Relaxed structures: In5GaP4Sb2

One point defect at a time was put into In5GaP4Sb2: In-on-P antisite; Sb-on-In antisite (site 1 of 3); In vacancy (site 3 of 3). The perfect cell has 24 atoms. Its lattice was held, and the atoms relaxed.

In5GaP4Sb2 (C222), relaxed in r2SCAN:
{"group": "C222", "cell": {"a": 6.043, "b": 18.127, "c": 6.043}, "sites": [["Ga", "2d", 0, 0, 0.5], ["In", "2b", 0, 0.5, 0], ["In", "4g", 0, 0.1515, 0], ["In", "4h", 0, 0.3459, 0.5], ["P", "8l", 0.2384, 0.0729, 0.7365], ["Sb", "4k", 0.25, 0.25, 0.2442]]}

In5GaP4Sb2 (C222), relaxed in r2SCAN+D3(BJ)-ATM:
{"group": "C222", "cell": {"a": 6.02, "b": 18.054, "c": 6.02}, "sites": [["Ga", "2d", 0, 0, 0.5], ["In", "2b", 0, 0.5, 0], ["In", "4g", 0, 0.1514, 0], ["In", "4h", 0, 0.346, 0.5], ["P", "8l", 0.2384, 0.0728, 0.7365], ["Sb", "4k", 0.25, 0.25, 0.2442]]}

A neutral In-on-P antisite in In5GaP4Sb2 (C222), 24-atom cell, relaxed in r2SCAN:
24
Lattice="6.0427 0 6.0432 -6.0427 0 6.0432 3.0213 -9.0637 0" pbc="T T T"
P 1.591 -7.717 1.632
P 1.439 -1.258 1.596
In 2.902 -2.893 2.846
Ga 3.022 -9.022 3.055
In 0.023 -6.313 3.105
P -1.563 -7.803 4.428
In 4.627 -1.394 4.395
P 4.473 -7.709 4.46
P -1.438 -1.306 4.451
Sb 1.488 -4.483 4.555
In 0.023 -9.05 6.035
In -3.014 -6.4 5.995
In 3.04 -6.237 5.992
In -0.006 -2.712 6.037
In 6.003 -9.053 6.129
In 6.073 -2.828 6.248
Sb -1.511 -4.571 7.436
P 1.596 -7.662 7.561
Sb 4.513 -4.587 7.65
P 1.442 -1.343 7.633
Ga 3.079 -8.984 8.915
In 0.009 -6.253 9.056
In 2.992 -2.778 9.114
Sb 1.495 -4.535 10.67

A neutral In-on-P antisite in In5GaP4Sb2 (C222), 24-atom cell, relaxed in PBEsol (doubtful: it relaxed to a cell whose proportions differ from the given one's by over 8%):
24
Lattice="6.0114 0 6.0153 -6.0114 0 6.0153 3.0057 -9.0291 0" pbc="T T T"
P 1.57 -7.69 1.624
P 1.434 -1.243 1.594
In 2.885 -2.897 2.808
Ga 3.005 -8.977 3.045
In 0.02 -6.293 3.105
P -1.56 -7.789 4.415
P 4.454 -7.674 4.444
In 4.603 -1.415 4.364
P -1.433 -1.292 4.431
Sb 1.483 -4.459 4.536
In 0.025 -9.016 6.014
In -3.008 -6.392 5.964
In 3.024 -6.214 5.968
In -0.004 -2.689 6.002
In 5.981 -9.017 6.087
In 6.049 -2.821 6.231
Sb -1.495 -4.561 7.377
P 1.579 -7.626 7.533
Sb 4.487 -4.57 7.626
P 1.438 -1.338 7.594
Ga 3.065 -8.943 8.865
In 0.008 -6.219 9.022
In 2.977 -2.76 9.076
Sb 1.494 -4.511 10.627

A neutral In-on-P antisite in In5GaP4Sb2 (C222), 24-atom cell, relaxed in r2SCAN+D3(BJ)-ATM:
24
Lattice="6.0196 0 6.0202 -6.0196 0 6.0202 3.0098 -9.0269 0" pbc="T T T"
P 1.588 -7.685 1.628
P 1.432 -1.249 1.59
In 2.894 -2.887 2.821
Ga 3.014 -8.985 3.047
In 0.028 -6.289 3.099
P -1.559 -7.776 4.409
P 4.463 -7.681 4.445
In 4.606 -1.392 4.367
P -1.433 -1.299 4.434
Sb 1.491 -4.462 4.538
In 0.022 -9.013 6.014
In -3.008 -6.379 5.966
In 3.036 -6.213 5.969
In -0.002 -2.697 6.012
In 5.99 -9.02 6.107
In 6.032 -2.809 6.233
Sb -1.5 -4.559 7.395
P 1.589 -7.628 7.53
Sb 4.491 -4.572 7.634
P 1.438 -1.336 7.604
Ga 3.065 -8.945 8.876
In 0.01 -6.226 9.022
In 2.973 -2.765 9.087
Sb 1.478 -4.511 10.638

A neutral Sb-on-In antisite (site 1 of 3) in In5GaP4Sb2 (C222), 24-atom cell, relaxed in r2SCAN:
24
Lattice="6.0427 0 6.0432 -6.0427 0 6.0432 3.0213 -9.0637 0" pbc="T T T"
P 1.433 -1.28 1.589
P 1.489 -7.805 1.698
In -0.014 -6.234 3.002
In 2.993 -2.715 3.058
Ga -0.011 -0.008 3.057
P -1.486 -7.834 4.309
P 4.458 -7.742 4.462
Sb 1.52 -4.539 4.546
P -1.423 -1.353 4.466
P 4.608 -1.273 4.46
In 3.016 -6.316 6.036
In 0.01 -2.783 6.027
In -3.005 -0.009 6.017
In 6.025 -9.059 6.059
Sb -2.987 -6.406 6.065
In 6.03 -2.705 6.058
Sb 4.516 -4.514 7.499
P 1.575 -7.739 7.619
Sb -1.507 -4.467 7.598
P 1.428 -1.353 7.605
Ga 0.005 -0.019 9.012
In 0.01 -6.29 9.083
In 3.035 -2.762 9.051
Sb 1.516 -4.493 10.619

A neutral Sb-on-In antisite (site 1 of 3) in In5GaP4Sb2 (C222), 24-atom cell, relaxed in PBEsol (doubtful: it relaxed to a cell whose proportions differ from the given one's by over 8%):
24
Lattice="6.0114 0 6.0153 -6.0114 0 6.0153 3.0057 -9.0291 0" pbc="T T T"
P 1.427 -1.282 1.579
P 1.483 -7.773 1.68
In -0.01 -6.2 2.992
In 2.983 -2.71 3.036
Ga -0.011 -0.014 3.04
P -1.497 -7.775 4.317
P 4.431 -7.723 4.444
P -1.43 -1.341 4.448
P 4.587 -1.277 4.439
Sb 1.519 -4.516 4.532
In 5.998 -9.028 6.022
Sb -2.977 -6.369 6.042
In 2.999 -6.3 6.009
In 0.015 -2.753 5.997
In 6.004 -2.699 6.027
In -2.998 -0.003 5.997
Sb 4.492 -4.5 7.458
P 1.567 -7.717 7.581
Sb -1.477 -4.457 7.563
P 1.43 -1.336 7.575
In 0.006 -6.293 9.04
In 3.022 -2.753 9.005
Ga 0.001 -0.015 8.978
Sb 1.499 -4.486 10.55

A neutral Sb-on-In antisite (site 1 of 3) in In5GaP4Sb2 (C222), 24-atom cell, relaxed in r2SCAN+D3(BJ)-ATM:
24
Lattice="6.0196 0 6.0202 -6.0196 0 6.0202 3.0098 -9.0269 0" pbc="T T T"
P 1.427 -1.27 1.582
P 1.481 -7.773 1.693
In -0.017 -6.202 2.986
In 2.98 -2.697 3.048
Ga -0.012 -0.007 3.045
P -1.475 -7.808 4.281
P 4.442 -7.712 4.443
P -1.417 -1.349 4.448
P 4.592 -1.263 4.443
Sb 1.516 -4.52 4.528
In 6.001 -9.023 6.038
Sb -2.965 -6.393 6.048
In 3.004 -6.294 6.011
In 0.008 -2.775 6.004
In 6.009 -2.691 6.033
In -2.993 -0.008 5.99
Sb 4.494 -4.492 7.465
P 1.566 -7.707 7.589
Sb -1.504 -4.446 7.576
P 1.421 -1.35 7.576
In 3.019 -2.753 9.021
Ga 0.003 -0.019 8.973
In 0.013 -6.262 9.052
Sb 1.517 -4.482 10.592

A neutral In vacancy (site 3 of 3) in In5GaP4Sb2 (C222), 24-atom cell, relaxed in r2SCAN:
23
Lattice="6.0427 0 6.0432 -6.0427 0 6.0432 3.0213 -9.0637 0" pbc="T T T"
P 1.591 -7.748 1.589
P 1.496 -1.152 1.553
In 2.97 -2.668 2.97
Ga 0.005 -0.062 3.023
In -0.057 -6.42 3.073
P -1.528 -7.928 4.501
P 4.457 -7.738 4.453
P 4.607 -1.326 4.453
P -1.493 -1.136 4.501
Sb 1.491 -4.532 4.559
In -2.954 -6.451 5.988
In -0.068 -2.613 5.988
In 3.021 0 6.04
In 2.951 -6.437 6.094
In 6.113 -2.627 6.094
Sb -1.511 -4.532 7.517
Sb 4.532 -4.532 7.529
P 1.525 -7.911 7.596
P 1.431 -1.316 7.632
In 0.052 -6.396 9.013
Ga 3.017 -9.002 9.066
In 3.079 -2.644 9.116
Sb 1.531 -4.531 10.602

A neutral In vacancy (site 3 of 3) in In5GaP4Sb2 (C222), 24-atom cell, relaxed in PBEsol (doubtful: it relaxed to a cell whose proportions differ from the given one's by over 8%):
23
Lattice="6.0114 0 6.0153 -6.0114 0 6.0153 3.0057 -9.0291 0" pbc="T T T"
P 1.537 -1.088 1.505
P 1.588 -7.724 1.581
In 2.943 -2.637 2.947
Ga 0.004 -0.09 3.01
In -0.067 -6.427 3.069
P 4.427 -7.706 4.432
P 4.59 -1.323 4.432
P -1.465 -7.973 4.522
Sb 1.469 -4.512 4.539
P -1.54 -1.056 4.522
In -2.92 -6.463 5.943
In -0.086 -2.566 5.943
In 3.006 0 6.009
In 2.921 -6.43 6.082
In 6.096 -2.599 6.082
P 1.469 -7.941 7.52
Sb -1.503 -4.515 7.469
Sb 4.509 -4.515 7.509
P 1.418 -1.305 7.596
Ga 3.002 -8.939 9.025
In 0.062 -6.392 8.962
In 3.072 -2.602 9.084
Sb 1.537 -4.517 10.554

A neutral In vacancy (site 3 of 3) in In5GaP4Sb2 (C222), 24-atom cell, relaxed in r2SCAN+D3(BJ)-ATM:
23
Lattice="6.0196 0 6.0202 -6.0196 0 6.0202 3.0098 -9.0269 0" pbc="T T T"
P 1.507 -1.123 1.53
P 1.585 -7.717 1.584
In 2.955 -2.649 2.951
Ga 0.004 -0.067 3.011
In -0.06 -6.405 3.07
P 4.438 -7.704 4.435
P 4.591 -1.323 4.435
P -1.505 -7.926 4.499
Sb 1.481 -4.509 4.542
P -1.505 -1.101 4.499
In -2.934 -6.438 5.961
In -0.075 -2.589 5.961
In 3.01 0 6.016
In 2.934 -6.416 6.075
In 6.096 -2.611 6.075
Sb -1.505 -4.513 7.484
Sb 4.515 -4.513 7.506
P 1.503 -7.904 7.55
P 1.425 -1.31 7.604
Ga 3.005 -8.96 9.031
In 0.055 -6.378 8.972
In 3.069 -2.622 9.09
Sb 1.529 -4.518 10.562
